Relaxed structures: Ag2GeWSe6

One point defect at a time was put into Ag2GeWSe6: W-on-Ag antisite (site 1 of 2); Ag vacancy (site 2 of 2). The perfect cell has 30 atoms. Its lattice was held, and the atoms relaxed.

A neutral W-on-Ag antisite (site 1 of 2) in Ag2GeWSe6 (R3), 30-atom cell, relaxed in PBEsol (GPAW):
30
Lattice="-6.533 0 0 -3.2665 -5.6577 0 0 0 17.912" pbc="T T T"
Ge -3.266 -1.886 0.254
Se -7.685 -5.462 1.487
Se -4.493 -3.924 1.487
Se -7.421 -1.929 1.487
W 0 0 2.656
Ag -6.533 -3.772 3.755
Se -2.478 -3.826 4.36
Se -5.341 -1.599 4.36
Se -1.981 -0.233 4.36
W -3.266 -1.886 5.674
Ge 0 0 6.288
Se -4.139 -3.584 7.34
Se -1.359 -1.792 7.34
Se -4.301 -0.281 7.34
Ag -6.533 -3.772 8.437
Ag -3.266 -1.886 9.449
Se -5.392 -5.434 10.482
Se -8.543 -3.929 10.482
Se -5.664 -1.953 10.482
W 0 0 11.585
Ge -6.533 -3.772 12.285
Se -7.929 -5.521 13.399
Se -4.32 -4.106 13.399
Se -7.35 -1.688 13.399
Ag -3.266 -1.886 14.243
Ag 0 0 15.474
Se -2.085 -3.568 16.554
Se -5.314 -2.068 16.554
Se -2.4 -0.022 16.554
W -6.533 -3.772 17.715

A neutral Ag vacancy (site 2 of 2) in Ag2GeWSe6 (R3), 30-atom cell, relaxed in PBEsol (GPAW):
29
Lattice="-6.533 0 0 -3.2665 -5.6577 0 0 0 17.912" pbc="T T T"
Ge -3.266 -1.886 0.204
Se -7.352 -5.463 1.404
Se -4.659 -3.636 1.404
Se -7.588 -2.217 1.404
Ag 0 0 2.378
Ag -6.533 -3.772 3.437
Se -2.404 -3.848 4.509
Se -5.397 -1.652 4.509
Se -1.999 -0.158 4.509
W -3.266 -1.886 5.601
Ge 0 0 6.325
Se -4.1 -3.574 7.423
Se -1.388 -1.764 7.423
Se -4.312 -0.32 7.423
Ag -6.533 -3.772 8.445
Ag -3.266 -1.886 9.494
Se -5.402 -5.422 10.562
Se -8.527 -3.927 10.562
Se -5.67 -1.967 10.562
W 0 0 11.661
Ge -6.533 -3.772 12.38
Se -7.943 -5.491 13.486
Se -4.339 -4.133 13.486
Se -7.317 -1.691 13.486
Ag -3.266 -1.886 14.422
Se -2.155 -3.649 16.429
Se -5.349 -1.967 16.429
Se -2.296 -0.042 16.429
W -6.533 -3.772 17.445
